Relaxed structures: Ge2Sb2Se2Te3

Biaxial strain was applied to Ge2Sb2Se2Te3 in the (001) plane. Positive strain is tensile. Indices refer to the conventional cell of the ordered crystal (Cm). The atoms and the rest of the lattice relaxed, so that the only stress is the imposed one.

Ge2Sb2Se2Te3 (Cm), -2.4% biaxial strain in the (001) plane, relaxed in PBEsol (GPAW):
{"group": "Cm", "cell": {"a": 12.753, "b": 5.698, "c": 9.147, "beta": 133.09}, "sites": [["Ge", "2a", 0.0203, 0.5, 0.0229], ["Ge", "2a", 0.4141, 0.5, 0.6388], ["Sb", "2a", 0.1943, 0.5, 0.8058], ["Sb", "2a", 0.3048, 0, 0.1992], ["Se", "2a", 0.2876, 0.5, 0.1873], ["Se", "2a", 0.4943, 0.5, 0.9799], ["Te", "2a", 0.1017, 0.5, 0.3925], ["Te", "2a", 0.1962, 0, 0.7774], ["Te", "2a", 0.3866, 0, 0.5962]]}

Ge2Sb2Se2Te3 (Cm), -1.2% biaxial strain in the (001) plane, relaxed in PBEsol (GPAW):
{"group": "Cm", "cell": {"a": 12.914, "b": 5.768, "c": 9.211, "beta": 133.93}, "sites": [["Ge", "2a", 0.087, 0, 0.3613], ["Ge", "2a", 0.4792, 0, 0.9775], ["Sb", "2a", 0.1961, 0.5, 0.8031], ["Sb", "2a", 0.306, 0, 0.1946], ["Se", "2a", 0.0042, 0, 0.0188], ["Se", "2a", 0.2129, 0, 0.8124], ["Te", "2a", 0.1113, 0.5, 0.4029], ["Te", "2a", 0.3045, 0.5, 0.2221], ["Te", "2a", 0.3989, 0, 0.6073]]}

Ge2Sb2Se2Te3 (Cm), +1.2% biaxial strain in the (001) plane, relaxed in PBEsol (GPAW):
{"group": "Cm", "cell": {"a": 13.106, "b": 5.908, "c": 9.286, "beta": 134.58}, "sites": [["Ge", "2a", 0.0001, 0.5, 0.0224], ["Ge", "2a", 0.2725, 0, 0.1836], ["Sb", "2a", 0.1099, 0, 0.4123], ["Sb", "2a", 0.3885, 0.5, 0.5816], ["Se", "2a", 0.0155, 0, 0.0146], ["Se", "2a", 0.0979, 0.5, 0.3837], ["Te", "2a", 0.2065, 0, 0.8063], ["Te", "2a", 0.294, 0.5, 0.1868], ["Te", "2a", 0.4151, 0, 0.6086]]}

Ge2Sb2Se2Te3 (Cm), +2.4% biaxial strain in the (001) plane, relaxed in PBEsol (GPAW) (doubtful):
{"group": "Cm", "cell": {"a": 13.038, "b": 5.978, "c": 9.286, "beta": 133.89}, "sites": [["Ge", "2a", 0.0029, 0.5, 0.0274], ["Ge", "2a", 0.272, 0, 0.182], ["Sb", "2a", 0.1115, 0, 0.4126], ["Sb", "2a", 0.3908, 0.5, 0.5827], ["Se", "2a", 0.016, 0, 0.0168], ["Se", "2a", 0.0962, 0.5, 0.3816], ["Te", "2a", 0.2042, 0, 0.8029], ["Te", "2a", 0.2938, 0.5, 0.1892], ["Te", "2a", 0.4127, 0, 0.6048]]}

Ge2Sb2Se2Te3 (Cm), +2.4% biaxial strain in the (001) plane, other dimensions held, relaxed in PBEsol (GPAW):
{"group": "Cm", "cell": {"a": 13.184, "b": 5.978, "c": 9.382, "beta": 134.5}, "sites": [["Ge", "2a", 0.0253, 0.5, 0.0308], ["Ge", "2a", 0.4126, 0.5, 0.1846], ["Sb", "2a", 0.1922, 0.5, 0.5869], ["Sb", "2a", 0.303, 0, 0.4139], ["Se", "2a", 0.2826, 0.5, 0.3781], ["Se", "2a", 0.4981, 0.5, 0.0138], ["Te", "2a", 0.0958, 0.5, 0.7987], ["Te", "2a", 0.1921, 0, 0.602], ["Te", "2a", 0.3984, 0, 0.1912]]}
